Relaxed structures: Mn8Co10NiPd

Biaxial strain was applied to Mn8Co10NiPd in the (001) plane. Positive strain is tensile. The atoms and the rest of the lattice relaxed, so that the only stress is the imposed one.

Mn8Co10NiPd (I4/mmm), -2.4% biaxial strain in the (001) plane, spin-polarized, relaxed in PBEsol:
{"group": "I4/mmm", "cell": {"a": 3.857, "c": 29.459}, "sites": [["Co", "4d", 0, 0.5, 0.25], ["Co", "8g", 0, 0.5, 0.0566], ["Co", "8g", 0, 0.5, 0.1516], ["Mn", "4e", 0, 0, 0.1024], ["Mn", "4e", 0, 0, 0.2008], ["Mn", "4e", 0, 0, 0.2992], ["Mn", "4e", 0, 0, 0.3977], ["Ni", "2b", 0, 0, 0.5], ["Pd", "2a", 0, 0, 0]]}

Mn8Co10NiPd (I4/mmm), -1.2% biaxial strain in the (001) plane, spin-polarized, relaxed in PBEsol:
{"group": "I4/mmm", "cell": {"a": 3.905, "c": 28.998}, "sites": [["Co", "4d", 0, 0.5, 0.25], ["Co", "8g", 0, 0.5, 0.0562], ["Co", "8g", 0, 0.5, 0.1515], ["Mn", "4e", 0, 0, 0.1021], ["Mn", "4e", 0, 0, 0.2007], ["Mn", "4e", 0, 0, 0.2993], ["Mn", "4e", 0, 0, 0.398], ["Ni", "2b", 0, 0, 0.5], ["Pd", "2a", 0, 0, 0]]}

Mn8Co10NiPd (I4/mmm), +1.2% biaxial strain in the (001) plane, spin-polarized, relaxed in PBEsol:
{"group": "I4/mmm", "cell": {"a": 4.0, "c": 28.162}, "sites": [["Co", "4d", 0, 0.5, 0.25], ["Co", "8g", 0, 0.5, 0.0554], ["Co", "8g", 0, 0.5, 0.1512], ["Mn", "4e", 0, 0, 0.1015], ["Mn", "4e", 0, 0, 0.2005], ["Mn", "4e", 0, 0, 0.2995], ["Mn", "4e", 0, 0, 0.3988], ["Ni", "2b", 0, 0, 0.5], ["Pd", "2a", 0, 0, 0]]}

Mn8Co10NiPd (I4/mmm), +2.4% biaxial strain in the (001) plane, spin-polarized, relaxed in PBEsol:
{"group": "I4/mmm", "cell": {"a": 4.047, "c": 27.772}, "sites": [["Co", "4d", 0, 0.5, 0.25], ["Co", "8g", 0, 0.5, 0.0549], ["Co", "8g", 0, 0.5, 0.151], ["Mn", "4e", 0, 0, 0.1012], ["Mn", "4e", 0, 0, 0.2003], ["Mn", "4e", 0, 0, 0.2997], ["Mn", "4e", 0, 0, 0.3992], ["Ni", "2b", 0, 0, 0.5], ["Pd", "2a", 0, 0, 0]]}

Mn8Co10NiPd (I4/mmm), +2.4% biaxial strain in the (001) plane, other dimensions held, spin-polarized, relaxed in PBEsol:
{"group": "I4/mmm", "cell": {"a": 4.047, "c": 28.563}, "sites": [["Co", "4d", 0, 0.5, 0.25], ["Co", "8g", 0, 0.5, 0.055], ["Co", "8g", 0, 0.5, 0.1515], ["Mn", "4e", 0, 0, 0.1022], ["Mn", "4e", 0, 0, 0.2006], ["Mn", "4e", 0, 0, 0.2994], ["Mn", "4e", 0, 0, 0.3982], ["Ni", "2b", 0, 0, 0.5], ["Pd", "2a", 0, 0, 0]]}
